Monoclinic PtPd2Ni3Si3 from first principles

The starting structure is that of Pd2Si (P-62m), with 1/2 of the Pd replaced by Ni and 1/6 of the Pd replaced by Pt in one ordered arrangement.

Quantum ESPRESSO relaxed the cell in PBE, with GBRV 1.5 ultrasoft PBE pseudopotentials, cutoffs of 45 Ry for the orbitals and 360 Ry for the density, and Gaussian smearing of 0.1 eV. A copy was also relaxed with the machine-learned potential MACE-MPA-0.

Computing times, on virtual CPUs of a shared server
Method | k-points | One run
PBE (Quantum ESPRESSO) | 6×10×6 | 4.4 min on 8 CPUs
r2SCAN+rVV10 (VASP) | 6×10×6 | not given
MACE-MPA-0 | n/a | under 1 s on 1 CPU
One run is the wall time to compute the 9-atom cell from scratch, at fixed geometry with those k-points, plus any analysis of its bands, orbitals and charges, which differs between methods.

The density of states is a broadened average over interpolated bands, and can be 20% or more from the value at the Fermi level itself. The properties listed below are for a state with no moment on Ni.

Property | Method and value
Formation energy (eV/atom) | PBE gives −0.563, MACE-MPA-0 gives −0.567
Volume per atom (Å³) | PBE gives 13.18, MACE-MPA-0 gives 13.11
Bulk modulus (GPa) | MACE-MPA-0 gives 166
Density of states at E_F (states/eV per atom) | PBE gives 0.24

It has no band gap in PBE.

At 0 K, MACE-MPA-0 finds no imaginary vibration in a supercell of 18 atoms.

The crystal is monoclinic (Pm). Its primitive cell in JSON:
{"lattice_angstrom": [[0.0, -2.9796, 5.5525], [-3.4007, 0.0, 0.0], [0.0, -3.3037, -5.5517]], "species": ["Si", "Si", "Si", "Ni", "Ni", "Ni", "Pd", "Pd", "Pt"], "fractional": [[0.6689, 0.0, 0.3114], [0.3459, 0.0, 0.6801], [0.9895, 0.5, 0.991], [0.7381, 0.0, 0.9961], [0.5843, 0.5, 0.6446], [0.4087, 0.5, 0.0022], [0.2812, 0.0, 0.2678], [0.9912, 0.5, 0.3772], [0.9921, 0.0, 0.7296]]}